Relaxed structures: Cd2HgS3

In Cd2HgS3, one S atom in 18 (site 2 of 6) was replaced by P, Cl or Se. All runs used one cell of 36 atoms, in which the atoms and the lattice relaxed.

Cd2HgS3 (Cm), relaxed in r2SCAN:
{"group": "Cm", "cell": {"a": 15.383, "b": 4.176, "c": 9.919, "beta": 105.29}, "sites": [["Cd", "2a", 0.2232, 0, 0.4447], ["Cd", "2a", 0.2773, 0, 0.0543], ["Cd", "2a", 0.3888, 0.5, 0.7774], ["Cd", "2a", 0.444, 0.5, 0.3892], ["Hg", "2a", 0.0547, 0.5, 0.1126], ["Hg", "2a", 0.1111, 0.5, 0.7224], ["S", "2a", 0.0969, 0, 0.5675], ["S", "2a", 0.1534, 0, 0.1818], ["S", "2a", 0.2645, 0.5, 0.9042], ["S", "2a", 0.319, 0.5, 0.5147], ["S", "2a", 0.4285, 0, 0.2381], ["S", "2a", 0.4845, 0, 0.8473]]}

P substituting for S (site 2 of 6) in Cd2HgS3 (Cm), 1 in 18, relaxed in r2SCAN:
36
Lattice="-2.6062 0 9.5807 -7.7079 -6.2403 0.0056 7.7079 -6.2403 -0.0056" pbc="T T T"
Cd 4.108 -8.301 0.54
Cd -3.607 -6.24 0.523
Cd 4.108 -4.18 0.54
Hg 0.515 -10.39 1.036
Hg 0.526 -6.24 1.02
Hg 0.515 -2.09 1.036
S -5.846 -6.24 1.736
S 1.86 -8.324 1.751
S 1.86 -4.157 1.751
S -1.719 -10.377 2.293
S -1.742 -6.24 2.261
S -1.719 -2.103 2.293
Cd -1.903 -8.301 3.743
Cd 5.85 -6.24 3.706
Cd -1.903 -4.179 3.743
Cd -5.438 -6.24 4.25
Cd 2.249 -8.299 4.267
Cd 2.249 -4.182 4.267
S -4.157 -8.33 4.936
S 3.602 -6.24 4.903
S -4.157 -4.151 4.936
S -0.016 -8.269 5.432
S -7.692 -6.24 5.445
S -0.016 -4.212 5.432
Hg -0.117 -10.356 6.88
Hg -0.117 -2.125 6.88
Hg 0.015 -6.24 7.115
Cd 3.96 -6.24 7.439
Cd -3.738 -8.331 7.454
Cd -3.738 -4.15 7.454
S -2.398 -10.397 8.085
S -2.446 -6.24 8.079
S -2.398 -2.084 8.085
S -5.987 -8.323 8.669
P 1.812 -6.24 8.726
S -5.987 -4.158 8.669

P substituting for S (site 2 of 6) in Cd2HgS3 (Cm), 1 in 18, relaxed in PBEsol:
36
Lattice="-2.5857 0 9.4923 -7.6377 -6.1815 0.0082 7.6377 -6.1815 -0.0082" pbc="T T T"
Cd 4.072 -8.221 0.53
Cd -3.569 -6.182 0.523
Cd 4.072 -4.142 0.53
Hg 0.514 -10.293 1.028
Hg 0.53 -6.182 1.021
Hg 0.514 -2.07 1.028
S 1.846 -8.248 1.734
S -5.79 -6.182 1.721
S 1.846 -4.116 1.734
S -1.718 -6.182 2.242
S -1.701 -10.28 2.268
S -1.701 -2.083 2.268
Cd -1.887 -8.227 3.708
Cd 5.791 -6.182 3.666
Cd -1.887 -4.137 3.708
Cd 2.229 -8.222 4.227
Cd -5.388 -6.182 4.211
Cd 2.229 -4.141 4.227
S -4.117 -8.25 4.894
S 3.568 -6.182 4.859
S -4.117 -4.113 4.894
S -0.016 -8.196 5.383
S -7.624 -6.182 5.393
S -0.016 -4.167 5.383
Hg -0.124 -10.266 6.818
Hg -0.124 -2.097 6.818
Hg -0.009 -6.182 7.022
Cd -3.709 -8.25 7.392
Cd 3.912 -6.182 7.373
Cd -3.709 -4.113 7.392
S -2.381 -10.301 8.012
S -2.422 -6.182 8.011
S -2.381 -2.062 8.012
S -5.938 -8.243 8.59
P 1.779 -6.182 8.636
S -5.938 -4.12 8.59

Cl substituting for S (site 2 of 6) in Cd2HgS3 (Cm), 1 in 18, relaxed in r2SCAN:
36
Lattice="-2.6292 0 9.6245 -7.7491 -6.2962 0.013 7.7491 -6.2962 -0.013" pbc="T T T"
Cd -3.57 -6.296 0.507
Cd 4.17 -8.549 0.604
Cd 4.17 -4.044 0.604
Hg 0.546 -6.296 1.141
Hg 0.607 -10.507 1.154
Hg 0.607 -2.085 1.154
S 1.932 -8.383 1.747
S 1.932 -4.21 1.747
S -5.793 -6.296 1.772
S -1.714 -10.518 2.295
S -1.744 -6.296 2.296
S -1.714 -2.075 2.295
Cd -1.88 -8.412 3.726
Cd -1.88 -4.18 3.726
Cd 5.854 -6.296 3.762
Cd 2.332 -8.41 4.27
Cd -5.437 -6.296 4.302
Cd 2.332 -4.182 4.27
S -4.125 -8.389 4.961
S 3.59 -6.296 4.971
S -4.125 -4.203 4.961
S 0.043 -8.449 5.419
S 0.043 -4.144 5.419
S -7.725 -6.296 5.462
Hg -0.602 -6.296 6.555
Hg -0.262 -10.516 6.951
Hg -0.262 -2.077 6.951
Cd 4.151 -6.296 7.428
Cd -3.794 -8.392 7.484
Cd -3.794 -4.2 7.484
S -2.502 -10.47 8.211
S -2.512 -6.296 8.185
S -2.502 -2.123 8.211
S -6.05 -8.39 8.673
Cl 1.781 -6.296 8.747
S -6.05 -4.202 8.673

Cl substituting for S (site 2 of 6) in Cd2HgS3 (Cm), 1 in 18, relaxed in PBEsol:
36
Lattice="-2.6036 0 9.5325 -7.6849 -6.2334 0.0098 7.6849 -6.2334 -0.0098" pbc="T T T"
Cd -3.539 -6.233 0.511
Cd 4.139 -8.461 0.611
Cd 4.139 -4.006 0.611
Hg 0.6 -10.404 1.133
Hg 0.551 -6.233 1.116
Hg 0.6 -2.062 1.133
S 1.91 -8.301 1.729
S 1.91 -4.166 1.729
S -5.748 -6.233 1.752
S -1.689 -10.413 2.276
S -1.715 -6.233 2.268
S -1.689 -2.054 2.276
Cd -1.87 -8.324 3.69
Cd 5.801 -6.233 3.734
Cd -1.87 -4.143 3.69
Cd 2.308 -8.326 4.228
Cd 2.308 -4.141 4.228
Cd -5.402 -6.233 4.257
S -4.097 -8.304 4.908
S 3.554 -6.233 4.924
S -4.097 -4.162 4.908
S 0.039 -8.366 5.371
S -7.665 -6.233 5.414
S 0.039 -4.101 5.371
Hg -0.573 -6.233 6.505
Hg -0.243 -10.411 6.895
Hg -0.243 -2.055 6.895
Cd -3.76 -8.309 7.406
Cd 4.116 -6.233 7.361
Cd -3.76 -4.157 7.406
S -2.471 -10.363 8.129
S -2.484 -6.233 8.101
S -2.471 -2.103 8.129
S -5.993 -8.306 8.591
S -5.993 -4.161 8.591
Cl 1.763 -6.233 8.659

Se substituting for S (site 2 of 6) in Cd2HgS3 (Cm), 1 in 18, relaxed in r2SCAN:
36
Lattice="-2.6129 0 9.5948 -7.7102 -6.2793 0.0104 7.7102 -6.2793 -0.0104" pbc="T T T"
Cd -3.579 -6.279 0.535
Cd 4.115 -8.435 0.567
Cd 4.115 -4.123 0.567
Hg 0.536 -10.476 1.069
Hg 0.562 -6.279 1.075
Hg 0.536 -2.082 1.069
S 1.867 -8.384 1.756
S -5.824 -6.279 1.753
S 1.867 -4.175 1.756
S -1.719 -10.455 2.298
S -1.724 -6.279 2.285
S -1.719 -2.103 2.298
Cd -1.886 -8.365 3.736
Cd 5.843 -6.279 3.712
Cd -1.886 -4.193 3.736
Cd 2.278 -8.371 4.27
Cd -5.437 -6.279 4.275
Cd 2.278 -4.187 4.27
S -4.14 -8.371 4.943
S 3.587 -6.279 4.903
S -4.14 -4.187 4.943
S 0.006 -8.374 5.431
S 0.006 -4.185 5.431
S -7.701 -6.279 5.456
Hg -0.149 -10.453 6.921
Hg -0.237 -6.279 6.897
Hg -0.149 -2.105 6.921
Cd 4.055 -6.279 7.4
Cd -3.751 -8.381 7.461
Cd -3.751 -4.178 7.461
S -2.426 -10.452 8.121
S -2.482 -6.279 8.134
S -2.426 -2.107 8.121
S -5.991 -8.357 8.684
Se 1.731 -6.279 8.669
S -5.991 -4.201 8.684

Se substituting for S (site 2 of 6) in Cd2HgS3 (Cm), 1 in 18, relaxed in PBEsol:
36
Lattice="-2.5916 0 9.5076 -7.6425 -6.2209 0.0117 7.6425 -6.2209 -0.0117" pbc="T T T"
Cd -3.544 -6.221 0.533
Cd 4.082 -8.359 0.565
Cd 4.082 -4.083 0.565
Hg 0.536 -10.378 1.06
Hg 0.56 -6.221 1.062
Hg 0.536 -2.064 1.06
S 1.851 -8.305 1.739
S -5.772 -6.221 1.737
S 1.851 -4.137 1.739
S -1.699 -10.359 2.277
S -1.702 -6.221 2.263
S -1.699 -2.083 2.277
Cd -1.872 -8.288 3.702
Cd 5.788 -6.221 3.678
Cd -1.872 -4.154 3.702
Cd 2.256 -8.294 4.231
Cd -5.391 -6.221 4.237
Cd 2.256 -4.148 4.231
S -4.104 -8.293 4.899
S 3.553 -6.221 4.859
S -4.104 -4.148 4.899
S 0.004 -8.298 5.381
S -7.635 -6.221 5.407
S 0.004 -4.144 5.381
Hg -0.239 -6.221 6.826
Hg -0.152 -10.358 6.855
Hg -0.152 -2.084 6.855
Cd 4.015 -6.221 7.334
Cd -3.722 -8.303 7.396
Cd -3.722 -4.139 7.396
S -2.406 -10.355 8.048
S -2.406 -2.087 8.048
S -2.46 -6.221 8.059
S -5.943 -8.279 8.605
Se 1.71 -6.221 8.59
S -5.943 -4.162 8.605
